Relaxed structures: CuGaS2

In CuGaS2, a fraction x of the S atoms was replaced by Te. Every composition used one cell of 8 atoms with 4 of these sites, and the atoms and the lattice relaxed.

CuGaS2 (I-42d), relaxed in AM05 (VASP):
{"group": "I-42d", "cell": {"a": 5.292, "c": 10.495}, "sites": [["Cu", "4a", 0, 0, 0], ["Ga", "4b", 0, 0, 0.5], ["S", "8d", 0.2468, 0.75, 0.125]]}

CuGaS2 (I-42d), relaxed in r2SCAN+rVV10+SOC (our DFT code):
{"group": "I-42d", "cell": {"a": 5.298, "c": 10.476}, "sites": [["Cu", "4a", 0, 0, 0], ["Ga", "4b", 0, 0, 0.5], ["S", "8d", 0.2493, 0.75, 0.125]]}

CuGaS2 (I-42d), relaxed in SCAN+rVV10 (VASP):
{"group": "I-42d", "cell": {"a": 5.293, "c": 10.463}, "sites": [["Cu", "4a", 0, 0, 0], ["Ga", "4b", 0, 0, 0.5], ["S", "8d", 0.2481, 0.75, 0.125]]}

CuGaS2 (I-42d), relaxed in HSE12s (our DFT code):
{"group": "I-42d", "cell": {"a": 5.381, "c": 10.511}, "sites": [["Cu", "4a", 0, 0, 0], ["Ga", "4b", 0, 0, 0.5], ["S", "8d", 0.2416, 0.75, 0.625]]}

Cu2Ga2TeS3 (C2), relaxed in r2SCAN+rVV10+SOC (our DFT code):
{"group": "C2", "cell": {"a": 12.097, "b": 5.458, "c": 5.487, "beta": 116.3}, "sites": [["Cu", "4c", 0.1386, 0.1475, 0.3626], ["Ga", "4c", 0.1301, 0.605, 0.8961], ["S", "2a", 0, 0.3663, 0], ["S", "4c", 0.2499, 0.87, 0.2467], ["Te", "2b", 0, 0.8888, 0.5]]}

Cu2Ga2TeS3 (C2), relaxed in HSE12s (our DFT code):
{"group": "C2", "cell": {"a": 12.126, "b": 5.532, "c": 5.596, "beta": 116.41}, "sites": [["Cu", "4c", 0.1375, 0.1462, 0.3626], ["Ga", "4c", 0.1301, 0.6067, 0.8952], ["S", "2a", 0, 0.3754, 0], ["S", "4c", 0.2499, 0.3685, 0.7637], ["Te", "2b", 0, 0.8819, 0.5]]}

CuGaTeS (Cc), relaxed in r2SCAN+rVV10+SOC (our DFT code):
{"group": "Cc", "cell": {"a": 7.984, "b": 7.986, "c": 6.825, "beta": 124.89}, "sites": [["Cu", "4a", 0.3518, 0.3479, 0.5002], ["Ga", "4a", 0.3957, 0.1083, 0.9998], ["S", "4a", 0.0051, 0.375, 0.2496], ["Te", "4a", 0.4974, 0.3816, 0.2504]]}

CuGaTeS (Cc), relaxed in SCAN+rVV10 (VASP):
{"group": "Cc", "cell": {"a": 7.962, "b": 7.967, "c": 6.819, "beta": 124.83}, "sites": [["Cu", "4a", 0.3536, 0.3488, 0.5031], ["Ga", "4a", 0.3944, 0.1093, 0.9972], ["S", "4a", 0.0064, 0.375, 0.2491], ["Te", "4a", 0.4955, 0.3824, 0.2506]]}

CuGaTeS (Cc), relaxed in HSE12s (our DFT code):
{"group": "Cc", "cell": {"a": 8.104, "b": 8.11, "c": 6.844, "beta": 124.92}, "sites": [["Cu", "4a", 0.3527, 0.3493, 0.5002], ["Ga", "4a", 0.3943, 0.1087, 0.9998], ["S", "4a", 0.001, 0.3803, 0.2498], ["Te", "4a", 0.002, 0.122, 0.7502]]}

CuGaTeS (Cc), relaxed in LDA (CP2K):
{"group": "Cc", "cell": {"a": 7.917, "b": 7.916, "c": 6.782, "beta": 124.95}, "sites": [["Cu", "4a", 0.3505, 0.3472, 0.4998], ["Ga", "4a", 0.3966, 0.1077, 0], ["S", "4a", 0.0066, 0.3723, 0.2494], ["Te", "4a", 0.4963, 0.3826, 0.2507]]}

Cu2Ga2Te3S (C2), relaxed in r2SCAN+rVV10+SOC (our DFT code):
{"group": "C2", "cell": {"a": 12.888, "b": 5.836, "c": 5.821, "beta": 116.17}, "sites": [["Cu", "4c", 0.113, 0.8514, 0.8353], ["Ga", "4c", 0.1194, 0.3964, 0.3869], ["S", "2b", 0, 0.6263, 0.5], ["Te", "2a", 0, 0.1199, 0], ["Te", "4c", 0.2498, 0.1291, 0.7659]]}

Cu2Ga2Te3S (C2), relaxed in HSE12s (our DFT code):
{"group": "C2", "cell": {"a": 12.931, "b": 5.931, "c": 5.889, "beta": 116.1}, "sites": [["Cu", "4c", 0.1134, 0.8517, 0.8367], ["Ga", "4c", 0.1195, 0.3951, 0.3866], ["S", "2b", 0, 0.6165, 0.5], ["Te", "2a", 0, 0.1295, 0], ["Te", "4c", 0.2497, 0.1302, 0.7588]]}

CuGaTe2 (I-42d), relaxed in r2SCAN+rVV10+SOC (our DFT code):
{"group": "I-42d", "cell": {"a": 6.002, "c": 11.963}, "sites": [["Cu", "4a", 0, 0, 0], ["Ga", "4b", 0, 0, 0.5], ["Te", "8d", 0.2381, 0.75, 0.125]]}

CuGaTe2 (I-42d), relaxed in HSE12s (our DFT code):
{"group": "I-42d", "cell": {"a": 6.079, "c": 12.025}, "sites": [["Cu", "4a", 0, 0, 0], ["Ga", "4b", 0, 0, 0.5], ["Te", "8d", 0.2459, 0.75, 0.125]]}
